Relaxed structures: Cu2CdSnSe4

In Cu2CdSnSe4, every Cu atom was replaced by Li or Au. Each began in the structure of Cu2CdSnSe4, and the atoms and the lattice relaxed within its symmetry.

Cu2CdSnSe4 (I-42m), relaxed in MS-B86bl (VASP):
{"group": "I-42m", "cell": {"a": 5.877, "c": 11.554}, "sites": [["Cd", "2a", 0, 0, 0], ["Cu", "4d", 0, 0.5, 0.25], ["Se", "8i", 0.2444, 0.2444, 0.6413], ["Sn", "2b", 0, 0, 0.5]]}

Cu2CdSnSe4 (I-42m), relaxed in vdW-DF-cx (SIESTA):
{"group": "I-42m", "cell": {"a": 5.895, "c": 11.37}, "sites": [["Cd", "2a", 0, 0, 0], ["Cu", "4d", 0, 0.5, 0.25], ["Se", "8i", 0.2483, 0.2483, 0.6429], ["Sn", "2b", 0, 0, 0.5]]}

Li2CdSnSe4 (I-42m), relaxed in r2SCAN (our DFT code):
{"group": "I-42m", "cell": {"a": 5.927, "c": 11.902}, "sites": [["Cd", "2a", 0, 0, 0], ["Li", "4d", 0, 0.5, 0.25], ["Se", "8i", 0.2407, 0.2407, 0.6303], ["Sn", "2b", 0, 0, 0.5]]}

Li2CdSnSe4 (I-42m), relaxed in MS-B86bl (VASP):
{"group": "I-42m", "cell": {"a": 5.985, "c": 12.095}, "sites": [["Cd", "2a", 0, 0, 0], ["Li", "4d", 0, 0.5, 0.25], ["Se", "8i", 0.2405, 0.2405, 0.6287], ["Sn", "2b", 0, 0, 0.5]]}

Li2CdSnSe4 (I-42m), relaxed in HISS (our DFT code):
{"group": "I-42m", "cell": {"a": 5.893, "c": 11.89}, "sites": [["Cd", "2a", 0, 0, 0], ["Li", "4d", 0, 0.5, 0.25], ["Se", "8i", 0.2398, 0.2398, 0.629], ["Sn", "2b", 0, 0, 0.5]]}

Li2CdSnSe4 (I-42m), relaxed in vdW-DF-cx (SIESTA):
{"group": "I-42m", "cell": {"a": 5.947, "c": 11.863}, "sites": [["Cd", "2a", 0, 0, 0], ["Li", "4d", 0, 0.5, 0.25], ["Se", "8i", 0.2439, 0.2439, 0.6325], ["Sn", "2b", 0, 0, 0.5]]}

Au2CdSnSe4 (I-42m), unstable to distortion according to a learned potential, relaxed in r2SCAN (our DFT code):
{"group": "I-42m", "cell": {"a": 6.052, "c": 12.073}, "sites": [["Au", "4d", 0, 0.5, 0.25], ["Cd", "2a", 0, 0, 0], ["Se", "8i", 0.2432, 0.2432, 0.6278], ["Sn", "2b", 0, 0, 0.5]]}

Au2CdSnSe4 (I-42m), unstable to distortion according to a learned potential, relaxed in LDA (GPAW):
{"group": "I-42m", "cell": {"a": 5.958, "c": 11.842}, "sites": [["Au", "4d", 0, 0.5, 0.25], ["Cd", "2a", 0, 0, 0], ["Se", "8i", 0.2466, 0.2466, 0.6292], ["Sn", "2b", 0, 0, 0.5]]}

Au2CdSnSe4 (I-42m), unstable to distortion according to a learned potential, relaxed in r2SCAN+D3(BJ) (our DFT code):
{"group": "I-42m", "cell": {"a": 6.021, "c": 12.003}, "sites": [["Au", "4d", 0, 0.5, 0.25], ["Cd", "2a", 0, 0, 0], ["Se", "8i", 0.2436, 0.2436, 0.6278], ["Sn", "2b", 0, 0, 0.5]]}

Au2CdSnSe4 (I-42m), unstable to distortion according to a learned potential, relaxed in MS-B86bl (VASP):
{"group": "I-42m", "cell": {"a": 6.086, "c": 12.025}, "sites": [["Au", "4d", 0, 0.5, 0.25], ["Cd", "2a", 0, 0, 0], ["Se", "8i", 0.2434, 0.2434, 0.6308], ["Sn", "2b", 0, 0, 0.5]]}

Au2CdSnSe4 (I-42m), unstable to distortion according to a learned potential, relaxed in HISS (our DFT code):
{"group": "I-42m", "cell": {"a": 6.016, "c": 12.032}, "sites": [["Au", "4d", 0, 0.5, 0.25], ["Cd", "2a", 0, 0, 0], ["Se", "8i", 0.2411, 0.2411, 0.6252], ["Sn", "2b", 0, 0, 0.5]]}

Au2CdSnSe4 (I-42m), unstable to distortion according to a learned potential, relaxed in HSE06 (VASP):
{"group": "I-42m", "cell": {"a": 6.05, "c": 12.098}, "sites": [["Au", "4d", 0, 0.5, 0.25], ["Cd", "2a", 0, 0, 0], ["Se", "8i", 0.2417, 0.2417, 0.6267], ["Sn", "2b", 0, 0, 0.5]]}

Au2CdSnSe4 (I-42m), unstable to distortion according to a learned potential, relaxed in vdW-DF-cx (SIESTA):
{"group": "I-42m", "cell": {"a": 6.088, "c": 12.069}, "sites": [["Au", "4d", 0, 0.5, 0.25], ["Cd", "2a", 0, 0, 0], ["Se", "8i", 0.248, 0.248, 0.6291], ["Sn", "2b", 0, 0, 0.5]]}
